Computed properties of YHfCoGe2 (I-4m2)

This crystal was built from YMnNiGe2 (I-4m2) by replacing Ni by Co, then replacing Mn by Hf.

How was it computed?
PBEsol: plane-wave DFT (VASP), gave the structure
MACE-MPA-0: machine-learned potential, relaxed for itself
MGGAC: meta-GGA DFT (VASP), at the PBEsol geometry
r2SCAN: meta-GGA DFT (GPAW), at the PBEsol geometry

Computing times, on virtual CPUs of a shared AMD EPYC server
Method | k-points | One run
PBEsol (VASP) | 10×10×10 | not given
MGGAC (VASP) | 10×10×10 | not given
r2SCAN (GPAW) | 10×10×10 | 12 min on 8 CPUs
MACE-MPA-0 | n/a | under 1 s on 1 CPU
PBEsol+DMFT (w2dynamics) | 12×12×12 | not given
One run is the wall time to compute the 5-atom cell from scratch, at fixed geometry with those k-points, plus any analysis of its bands, orbitals and charges, which differs between methods. DMFT's k-points and times are for primitive cells, which can have fewer atoms, and one run covers its bands and all the iterations of its loop.

MGGAC is a meta-GGA whose exchange comes from a model hole and depends on the kinetic energy density alone. The density of states is a broadened average over interpolated bands, and can be 20% or more from the value at the Fermi level itself. Bulk YHfCoGe2 was computed with parallel spins. At its relaxed geometry under PBEsol, one antiparallel start ends within 15 meV per magnetic atom, so the true order is left open.

Where are the atoms?
The crystal is tetragonal (I-4m2). Its primitive cell in JSON:
{"lattice_angstrom": [[-3.9938, 0.0, 0.0], [0.0, 3.9938, 0.0], [1.9969, -1.9969, -5.6768]], "species": ["Hf", "Co", "Ge", "Ge", "Y"], "fractional": [[0.25, 0.75, 0.5], [0.75, 0.25, 0.5], [0.6089, 0.6089, 0.2179], [0.3911, 0.3911, 0.7821], [0.0, 0.0, 0.0]]}

What does the calculation predict?
Formation energy (eV/atom): PBEsol gives −0.614, MACE-MPA-0 gives −0.598
Spin moment per atom (μB): PBEsol gives 0.05, MGGAC gives 0.29, r2SCAN gives 0.21
Volume per atom (Å³): PBEsol gives 18.11, MACE-MPA-0 gives 18.62
Bulk modulus (GPa): MACE-MPA-0 gives 105
Density of states at E_F (states/eV per atom): PBEsol gives 0.70, MGGAC gives 0.61, r2SCAN gives 0.56

It has no band gap in PBEsol. Dynamical mean-field theory (PBEsol+DMFT in w2dynamics; U = 7.3 eV and J = 0.88 eV on Co d) describes the paramagnet at 600 K. Such results depend on U and J. The paramagnet is a Fermi liquid. It has a mass enhancement of 1.3 and no large unscreened d moment.

What is known of its stability?
At 0 K, MACE-MPA-0 finds no imaginary vibration in a supercell of 40 atoms.